Relaxed structures: HfZrGe2O8

In HfZrGe2O8, a fraction x of the Ge atoms was replaced by Si. Every composition used one cell of 12 atoms with 2 of these sites, and the atoms and the lattice relaxed.

HfZrSiGeO8 (I-4), relaxed in PBEsol:
{"group": "I-4", "cell": {"a": 4.795, "c": 10.478}, "sites": [["Ge", "2a", 0, 0, 0], ["Hf", "2b", 0, 0, 0.5], ["O", "8g", 0.165, 0.7517, 0.6706], ["O", "8g", 0.1691, 0.2761, 0.0814], ["Si", "2d", 0, 0.5, 0.75], ["Zr", "2c", 0, 0.5, 0.25]]}
